Computed properties of SnGeSi2N4 (I-4)

This crystal was modelled from MgGeSi2N4 (I-4; itself made from MgSiN2 by substitution) by replacing Mg by Sn.

We optimised the atoms and lattice with plane-wave PBEsol in VASP, keeping the symmetry. For comparison we relaxed it with the machine-learned potential MACE-MPA-0.

Computing times, on virtual CPUs of a shared server
Method | k-points | One run
PBEsol (VASP) | 11×11×11 | 3.4 min on 2 CPUs
revTPSS (VASP) | 11×11×11 | 5 min on 4 CPUs
MACE-MPA-0 | n/a | under 1 s on 1 CPU
One run is the wall time to compute the 8-atom cell from scratch, at fixed geometry with those k-points, plus any analysis of its bands, orbitals and charges, which differs between methods.

A machine-learned potential finds that this structure, once disturbed, distorts and gains at least 236 meV per atom. The density of states is a broadened average over interpolated bands, and can be 20% or more from the value at the Fermi level itself.

Formation energy (eV/atom): PBEsol gives −0.347, MACE-MPA-0 gives −0.329
Volume per atom (Å³): PBEsol gives 12.55, MACE-MPA-0 gives 12.88
Density of states at E_F (states/eV per atom): PBEsol gives 0.13

It has no band gap in PBEsol, and the states at the Fermi level are mainly N p and Sn s. In GPAW, PBEsol gives a formation energy of −0.284 eV/atom. Local-orbital LDA in the program CP2K disagrees on the formation energy, giving −0.504 eV/atom.

At 0 K, MACE-MPA-0 finds it unstable, with imaginary vibration at the zone centre (down to 180i cm⁻¹).

data_SnGeSi2N4
_symmetry_space_group_name_H-M 'I-4'
_symmetry_Int_Tables_number 82
_cell_length_a 5.171
_cell_length_b 5.171
_cell_length_c 7.51
_cell_angle_alpha 90
_cell_angle_beta 90
_cell_angle_gamma 90
loop_
_atom_site_label
_atom_site_fract_x
_atom_site_fract_y
_atom_site_fract_z
N1 0.2448 0.1347 0.3707
Sn1 0 0 0
Si1 0.5 0 0.25
Si2 0 0 0.5
Ge1 0 0.5 0.25